As2TaOsO8 (I-4)

As2TaOsO8 was modelled from Sb2TaReO8 (I-4; itself made from WBiO4 by substitution) by replacing Re by Os, then replacing Sb by As.

How was it computed?
Structure relaxed by PBE in the program VASP. Relaxed separately: the machine-learned potential SevenNet-0.

Computing times, on virtual CPUs of a shared server
Method | k-points | One run
PBE (VASP) | 8×8×8 | 3.6 min on 8 CPUs
SevenNet-0 | n/a | under 1 s on 1 CPU
One run is the wall time to compute the 12-atom cell from scratch, at fixed geometry with those k-points, plus any analysis of its bands, orbitals and charges, which differs between methods.

A machine-learned potential finds that this structure, once disturbed, distorts and gains at least 200 meV per atom. The density of states is a broadened average over interpolated bands, and can be 20% or more from the value at the Fermi level itself. PBE often misses the gap of magnetic compounds like this one. The spins were started parallel, and another order may lie lower.

What does the calculation predict?
Property | PBE | SevenNet-0
Formation energy (eV/atom) | −1.236 | −1.264
Spin moment per atom (μB) | 0.06 | n/a
Volume per atom (Å³) | 11.37 | 11.97
Density of states within 0.4 eV of E_F (states/eV per atom) | 0.24 | n/a

It has no band gap in PBE, and the states at the Fermi level are mainly Os d and O p.

What is known of its stability?
At 0 K, SevenNet-0 finds it unstable, with imaginary vibration at the zone centre (down to 206i cm⁻¹).

Where are the atoms?
The crystal is tetragonal (I-4). Its primitive cell in POSCAR format:
As2TaOsO8
1.0
-2.533 2.533 5.316
2.533 -2.533 5.316
2.533 2.533 -5.316
O As Ta Os
8 2 1 1
Direct
0.293 0.3509 0.4583
0.8925 0.8347 0.5417
0.6491 0.1075 0.9422
0.1653 0.707 0.0578
0.6063 0.5537 0.4712
0.0825 0.1351 0.5288
0.4463 0.9175 0.0526
0.8649 0.3937 0.9474
0.25 0.75 0.5
0.5 0.5 0
0 0 0
0.75 0.25 0.5